Relaxed structures: TaNbSe5

In TaNbSe5, every Nb atom was replaced by V or Sb. Each began in the structure of TaNbSe5, and the atoms and the lattice relaxed within its symmetry.

TaVSe5 (Pm), held on the lattice of TaNbSe5, spin-polarized, relaxed in PBE (GPAW):
{"group": "Pm", "cell": {"a": 5.167, "b": 5.009, "c": 8.187, "beta": 108.32}, "sites": [["Se", "1a", 0.2059, 0, 0.8428], ["Se", "1a", 0.505, 0, 0.5014], ["Se", "1a", 0.7931, 0, 0.1537], ["Se", "1b", 0.2332, 0.5, 0.1231], ["Se", "1b", 0.7718, 0.5, 0.9006], ["Ta", "1a", 0.6913, 0, 0.8064], ["V", "1a", 0.2997, 0, 0.172]]}
